Relaxed structures: GaAl3N4

In GaAl3N4, every Ga atom was replaced by B or In. Each began in the structure of GaAl3N4, and the atoms and the lattice relaxed within its symmetry.

InAl3N4 (P3m1), held on the lattice of GaAl3N4, relaxed in PBE (VASP):
{"group": "P3m1", "cell": {"a": 3.15, "c": 10.16}, "sites": [["Al", "1a", 0, 0, 0.25], ["Al", "1c", "2/3", "1/3", 0.0155], ["Al", "1c", "2/3", "1/3", 0.4837], ["In", "1a", 0, 0, 0.7537], ["N", "1a", 0, 0, 0.4317], ["N", "1a", 0, 0, 0.964], ["N", "1c", "2/3", "1/3", 0.1974], ["N", "1c", "2/3", "1/3", 0.6638]]}
